Computed properties of K2Li2SeS (Imma)

This crystal was modelled from KLiSe (P4/nmm) by replacing 50% of the Se by S in an ordered pattern.

Method
The geometry is from PBEsol (VASP, 520 eV cutoff) under symmetry constraints. Single-point runs followed with the hybrid HSE06@PBE (GPAW).

Computing times, on virtual CPUs of a shared Intel Xeon server
Method | k-points | One run
PBEsol (VASP) | 5×5×5 | not given
LAK (VASP) | 5×5×5 | not given
HSE06@PBE (GPAW) | 3×3×3 | 4.2 min on 2 CPUs
One run is the wall time to compute the 12-atom cell from scratch, at fixed geometry with those k-points, plus any analysis of its bands, orbitals and charges, which differs between methods.

The formation energy's elemental references include the S8 molecule. The thermal expansion is from quasi-harmonic theory to first order, for the perfect crystal. Against 85 measured crystals, PBEsol's mean coefficient was typically 8% off in insulators and 12% in metals, mostly too low, and one time in ten a quarter off or more. The phonons were computed in supercells, with k-meshes of their own. The learned potential's expansion is only a rough guide: typically 10% off PBEsol's, and at times a third or more.

Properties
Method | Band gap (eV) | Formation energy (eV/atom) | Volume per atom (Å³) | Mean linear thermal expansion coefficient at 300 K (10⁻⁶/K)
PBEsol | 2.82 | −1.235 | 22.45 | 27.7
HSE06@PBE | 3.88 | n/a | n/a | n/a

In PBEsol the gap is nearly direct in this ordered cell; the valence edge is mainly Se p and S p.

Stability
At 0 K, PBEsol finds no imaginary vibration at the zone centre. Its PBEsol energy of mixing from KLiSe and KLiS in the P4/nmm structure is +4 meV/atom.

Structure
data_K2Li2SeS
_symmetry_space_group_name_H-M 'Imma'
_symmetry_Int_Tables_number 74
_cell_length_a 6.174
_cell_length_b 6.189
_cell_length_c 14.1
_cell_angle_alpha 90
_cell_angle_beta 90
_cell_angle_gamma 90
loop_
_atom_site_label
_atom_site_fract_x
_atom_site_fract_y
_atom_site_fract_z
Li1 0.25 0.0109 0.25
K1 0 0.25 0.5793
K2 0 0.25 0.0815
S1 0 0.25 0.3423
Se1 0 0.75 0.1524